Crystal record: Nb2Al3Pt3 (Pmmn)

This crystal was built from NbAl3 (I4/mmm) by making a 2 + 2 superlattice of Al and Pt (100) planes.

How was it computed?
The geometry is from r2SCAN (our DFT code, 500 eV cutoff) under symmetry constraints. Single-point runs followed with LDA (VASP). Values from the hybrid HSE06 (our DFT code) and the machine-learned potential PET-MAD-S 1.6 follow a separate relaxation.

Computing times, on virtual CPUs of a shared Intel Xeon server
Method | k-points | One run
r2SCAN (our DFT code) | 8×4×4 | 4 min on 1 CPU
LDA (VASP) | 8×4×4 | not given
r2SCAN+SOC (our DFT code) | 8×4×4 | 2.2 min on 4 CPUs
HSE06 (our DFT code) | 8×4×4 | 2.5 min on 8 CPUs
PET-MAD-S 1.6 | n/a | under 1 s on 1 CPU
One run is the wall time to compute the 16-atom cell from scratch, at fixed geometry with those k-points, plus any analysis of its bands, orbitals and charges, which differs between methods.

HSE06 tends to make a metal's bands too wide and its moments too large, so a GGA is often nearer to measurement. The density of states is a broadened average over interpolated bands, and can be 20% or more from the value at the Fermi level itself.

Where are the atoms?
The crystal is orthorhombic (Pmmn). Its primitive cell in POSCAR format:
Nb2Al3Pt3
1.0
0 3.9291 0
0 0 7.8433
8.1445 0 0
Pt Al Nb
6 6 4
Direct
0 0.9949 0.5
0.5 0.2551 0
0.5 0.988 0.7564
0 0.262 0.2564
0.5 0.988 0.2436
0 0.262 0.7436
0 0.4916 0.5
0.5 0.7584 0
0.5 0.4851 0.7579
0 0.7649 0.2579
0.5 0.4851 0.2421
0 0.7649 0.7421
0 0.0121 0
0 0.5188 0
0.5 0.2379 0.5
0.5 0.7312 0.5

What does the calculation predict?
Property | r2SCAN | HSE06 | PET-MAD-S 1.6 | LDA
Formation energy (eV/atom) | −0.616 | −0.676 | −0.638 | n/a
Volume per atom (Å³) | 15.69 | 15.59 | 15.63 | n/a
Bulk modulus (GPa) | n/a | n/a | 167 | n/a
Density of states within 0.4 eV of E_F (states/eV per atom) | 0.61 | 0.46 | n/a | 0.67

It has no band gap in r2SCAN, and the states at the Fermi level are mainly Nb d and Pt d. It has none in HSE06 either.

What is known of its stability?
At 0 K, PET-MAD-S 1.6 finds no imaginary vibration in a supercell of 32 atoms.